Relaxed structures: TiV2Mo

The outermost plane of Ti on both faces of a (110) film of TiV2Mo was replaced by Zr, Hf or Ta. The film has 16 atoms in its cell. They relaxed, at the in-plane lattice that an earlier step gave it.

A (110) film of TiV2Mo, about 9 Å thick, relaxed in PBEsol:
16
Lattice="4.3173 0 0 0 6.1055 0 0 0 19.4759" pbc="T T F"
Ti 2.159 3.053 6.435
Mo 2.159 0 6.672
V 0 1.483 6.67
V 0 4.622 6.67
V 2.159 1.516 8.636
Mo 0 3.053 8.637
V 2.159 4.589 8.636
Ti 0 0 8.709
Mo 2.159 0 10.839
V 0 1.537 10.839
Ti 2.159 3.053 10.767
V 0 4.569 10.839
V 2.159 1.57 12.806
Mo 0 3.053 12.803
V 2.159 4.536 12.806
Ti 0 0 13.041

A (110) film of TiV2Mo, about 9 Å thick, with Zr for the outermost Ti, relaxed in PBEsol:
16
Lattice="4.3173 0 0 0 6.1055 0 0 0 19.6062" pbc="T T F"
Zr 2.159 3.053 6.239
Mo 2.159 0 6.717
V 0 1.433 6.72
V 0 4.673 6.72
V 2.159 1.519 8.702
Mo 0 3.053 8.69
V 2.159 4.587 8.702
Ti 0 0 8.796
Ti 2.159 3.053 10.81
Mo 2.159 0 10.916
V 0 1.534 10.904
V 0 4.572 10.904
V 2.159 1.62 12.886
Mo 0 3.053 12.889
V 2.159 4.485 12.886
Zr 0 0 13.367

A (110) film of TiV2Mo, about 9 Å thick, with Hf for the outermost Ti, relaxed in PBEsol:
16
Lattice="4.3173 0 0 0 6.1055 0 0 0 19.6062" pbc="T T F"
Hf 2.159 3.053 6.294
Mo 2.159 0 6.708
V 0 1.419 6.729
V 0 4.687 6.729
V 2.159 1.517 8.705
Mo 0 3.053 8.684
V 2.159 4.588 8.705
Ti 0 0 8.802
Ti 2.159 3.053 10.804
Mo 2.159 0 10.922
V 0 1.535 10.901
V 0 4.57 10.901
V 2.159 1.634 12.878
Mo 0 3.053 12.899
V 2.159 4.472 12.878
Hf 0 0 13.312

A (110) film of TiV2Mo, about 9 Å thick, with Ta for the outermost Ti, relaxed in PBEsol:
16
Lattice="4.3173 0 0 0 6.1055 0 0 0 19.6062" pbc="T T F"
Ta 2.159 3.053 6.519
Mo 2.159 0 6.721
V 0 1.526 6.686
V 0 4.579 6.686
Ti 0 0 8.741
V 2.159 1.524 8.71
Mo 0 3.053 8.716
V 2.159 4.581 8.71
Mo 2.159 0 10.89
V 0 1.529 10.896
Ti 2.159 3.053 10.866
V 0 4.577 10.896
V 2.159 1.526 12.921
Mo 0 3.053 12.885
V 2.159 4.579 12.921
Ta 0 0 13.088
